Relaxed structures: ZrRuP

One point defect at a time was put into ZrRuP: P vacancy (next to 6 Ru and 3 Zr); Ru-on-P antisite (next to 6 Ru and 3 Zr); P-on-Ru antisite. The perfect cell has 27 atoms. Its lattice was held, and the atoms relaxed.

A neutral Ru-on-P antisite (next to 6 Ru and 3 Zr) in ZrRuP (P31m), 27-atom cell, relaxed in r2SCAN (VASP):
{"group": "R3m", "cell": {"a": 11.17, "c": 11.415}, "sites": [["P", "3a", 0, 0, 0.3417], ["P", "3a", 0, 0, 0.6586], ["P", "18c", 0.0002, 0.3327, 0.1665], ["Ru", "3a", 0, 0, 0], ["Ru", "9b", 0.1623, 0.0812, 0.1807], ["Ru", "9b", 0.1625, 0.0813, 0.8194], ["Ru", "9b", 0.1641, 0.0821, 0.5011], ["Zr", "9b", 0.0487, 0.5243, 0.3334], ["Zr", "9b", 0.0563, 0.5281, 0.9989], ["Zr", "9b", 0.0683, 0.5342, 0.6667]]}

A neutral Ru-on-P antisite (next to 6 Ru and 3 Zr) in ZrRuP (P31m), 27-atom cell, relaxed in PBEsol (VASP):
{"group": "R3m", "cell": {"a": 11.105, "c": 11.317}, "sites": [["P", "3a", 0, 0, 0.3414], ["P", "3a", 0, 0, 0.6591], ["P", "18c", 0.0001, 0.3326, 0.1664], ["Ru", "3a", 0, 0, 0.0001], ["Ru", "9b", 0.1619, 0.081, 0.1798], ["Ru", "9b", 0.1622, 0.0811, 0.8205], ["Ru", "9b", 0.1641, 0.082, 0.5009], ["Zr", "9b", 0.049, 0.5245, 0.3331], ["Zr", "9b", 0.0563, 0.5281, 0.9991], ["Zr", "9b", 0.0673, 0.5337, 0.6668]]}

A neutral P-on-Ru antisite in ZrRuP (P31m), 27-atom cell, relaxed in r2SCAN (VASP):
27
Lattice="6.449 0 3.805 -3.2245 5.585 3.805 -3.2245 -5.585 3.805" pbc="T T T"
Ru 1.624 -0.082 1.799
Ru -0.883 1.365 1.799
Ru -0.791 -1.37 2.032
P 0.118 0.204 3.619
Zr 1.4 2.426 3.662
P -3.211 -5.562 3.813
Zr 1.302 -2.306 3.822
Zr 3.775 -0.076 3.84
Zr -2.648 -0.025 3.822
Zr -1.953 3.231 3.84
Zr -1.832 -3.173 3.956
P 0.061 -3.952 5.685
P -3.453 -1.923 5.685
P 3.231 -1.902 5.747
P -0.704 -1.219 5.669
Ru 1.492 -0.103 5.692
Ru -0.835 1.241 5.692
P -3.262 1.847 5.747
P 3.164 1.816 5.684
P -0.009 3.648 5.684
Ru 2.44 -4.178 5.804
Ru -4.838 0.024 5.804
Zr 1.214 -2.256 7.561
Zr -2.561 -0.077 7.561
Zr 1.369 2.37 7.612
P 0.12 0.209 7.783
Ru -0.778 -1.347 9.468

A neutral P-on-Ru antisite in ZrRuP (P31m), 27-atom cell, relaxed in PBEsol (VASP):
27
Lattice="6.4116 0 3.7722 -3.2058 5.5526 3.7722 -3.2058 -5.5526 3.7722" pbc="T T T"
Ru 1.608 -0.071 1.79
Ru -0.866 1.357 1.79
Ru -0.784 -1.358 2.001
P 0.11 0.19 3.605
Zr 1.39 2.407 3.641
P -3.201 -5.544 3.78
Zr 1.299 -2.298 3.792
Zr 3.747 -0.07 3.802
Zr -2.64 -0.023 3.792
Zr -1.934 3.21 3.802
Zr -1.826 -3.163 3.91
P 0.059 -3.906 5.637
P -3.412 -1.902 5.637
P -0.712 -1.234 5.62
Ru 1.486 -0.091 5.646
Ru -0.822 1.241 5.646
P 3.147 1.809 5.638
P -0.007 3.63 5.638
Ru 2.43 -4.16 5.748
P 3.215 -1.884 5.697
Ru -4.818 0.024 5.748
P -3.239 1.843 5.697
Zr 1.219 -2.251 7.499
Zr -2.559 -0.07 7.499
Zr 1.36 2.356 7.549
P 0.109 0.189 7.695
Ru -0.772 -1.338 9.384
